Cu6S5Se (C222)

Cu6S5Se was built from Zn6S5Se (C222; itself made from ZnS by substitution) by replacing Zn by Cd, then replacing Cd by Cu.

How was it computed?
The geometry is from r2SCAN (our DFT code, 500 eV cutoff) under symmetry constraints. Values from PBEsol (our DFT code) and the machine-learned potential PET-OMat-S follow a separate relaxation.

Computing times, on virtual CPUs of a shared AMD EPYC server
Method | k-points | One run
r2SCAN (our DFT code) | 5×5×5 | 1.8 min on 1 CPU
r2SCAN (VASP) | 5×5×5 | not given
PBEsol (our DFT code) | 5×5×5 | 61 s on 1 CPU
HSE06 (our DFT code) | 3×3×3 | 1.8 min on 2 CPUs
PET-OMat-S | n/a | under 1 s on 1 CPU
One run is the wall time to compute the 12-atom cell from scratch, at fixed geometry with those k-points, plus any analysis of its bands, orbitals and charges, which differs between methods.

The formation energy's elemental references include the S8 molecule. The density of states is a broadened average over interpolated bands, and can be 20% or more from the value at the Fermi level itself.

Where are the atoms?
data_Cu6S5Se
_symmetry_space_group_name_H-M 'C222'
_symmetry_Int_Tables_number 21
_cell_length_a 5.248
_cell_length_b 15.385
_cell_length_c 5.256
_cell_angle_alpha 90
_cell_angle_beta 90
_cell_angle_gamma 90
loop_
_atom_site_label
_atom_site_fract_x
_atom_site_fract_y
_atom_site_fract_z
S1 0 0.5 0.5
S2 0 0.1678 0.5
S3 0 0.3315 0
Cu1 0.25 0.25 0.7495
Cu2 0.2614 0.088 0.2605
Se1 0 0 0

What does the calculation predict?
Property | r2SCAN | PBEsol | PET-OMat-S
Formation energy (eV/atom) | −0.280 | −0.212 | −0.181
Volume per atom (Å³) | 17.68 | 17.26 | 18.09
Bulk modulus (GPa) | n/a | n/a | 84
Density of states within 0.4 eV of E_F (states/eV per atom) | 0.76 | n/a | n/a

It has no band gap in r2SCAN, and the states at the Fermi level are mainly S p and Cu d.

What is known of its stability?
At 0 K, PET-OMat-S finds no imaginary vibration in a supercell of 24 atoms.